Crystal record: Co2Ni (I41/amd)

The starting structure is a calculated one from the Alexandria database (agm003212295).

Method
PBEsol: plane-wave DFT (our DFT code), gave the structure
HSE06: hybrid DFT (our DFT code), at the PBEsol geometry
PET-OMat-S: machine-learned potential, relaxed for itself

Computing times, on virtual CPUs of a shared AMD EPYC server
Method | k-points | One run
PBEsol (our DFT code) | 9×9×9 | 3 min on 1 CPU
r2SCAN (VASP) | 9×9×9 | not given
mBEEF (VASP) | 9×9×9 | not given
HSE06 (our DFT code) | 9×9×9 | 3.1 min on 16 CPUs
PET-OMat-S | n/a | under 1 s on 1 CPU
PBEsol+DMFT (w2dynamics) | 10×10×10 | not given
One run is the wall time to compute the 12-atom cell from scratch, at fixed geometry with those k-points, plus any analysis of its bands, orbitals and charges, which differs between methods. DMFT's k-points and times are for primitive cells, which can have fewer atoms, and one run covers its bands and all the iterations of its loop.

HSE06 tends to make a metal's bands too wide and its moments too large, so a GGA is often nearer to measurement. The density of states is a broadened average over interpolated bands, and can be 20% or more from the value at the Fermi level itself. The spins were started parallel, and another order may lie lower.

Structure
The crystal is tetragonal (I41/amd). Its primitive cell in POSCAR format:
Co2Ni
1.0
0 -3.4733 0
-3.4733 0 0
1.7366 -1.7366 -10.334
Co Ni
8 4
Direct
0.7494 0.2506 0.5013
0.0006 0.4994 0.9987
0.4994 0.0006 0.0013
0.2506 0.7494 0.4987
0.9168 0.0832 0.1663
0.8332 0.6668 0.3337
0.6668 0.8332 0.6663
0.0832 0.9168 0.8337
0.4168 0.5832 0.1663
0.3332 0.1668 0.3337
0.1668 0.3332 0.6663
0.5832 0.4168 0.8337

Stability
At 0 K, PBEsol finds no imaginary vibration at the zone centre.

Properties
Spin moment per atom (μB): PBEsol gives 1.29, HSE06 gives 1.47
Volume per atom (Å³): PBEsol gives 10.39, PET-OMat-S gives 10.81
Bulk modulus (GPa): PBEsol gives 241, PET-OMat-S gives 179
Density of states within 0.4 eV of E_F (states/eV per atom): PBEsol gives 1.08, HSE06 gives 0.39

It has no band gap in PBEsol, and the states at the Fermi level are mainly Co d and Ni d. It has none in HSE06 either. Local-orbital LDA in the program CP2K has no result, as it didn't converge within the allowed steps. Dynamical mean-field theory (PBEsol+DMFT in w2dynamics; U = 7.3 eV and J = 0.88 eV on Co d; U = 8.5 eV and J = 0.93 eV on Ni d) describes the paramagnet at 600 K. Such results depend on U and J. The paramagnet is a Fermi liquid. It has a mass enhancement of 2.4 and unscreened d moments of up to 0.9 μB.

Experiment
A sample of this composition has been made, with a cell that fits Fm-3m (Nesterov et al., 2022).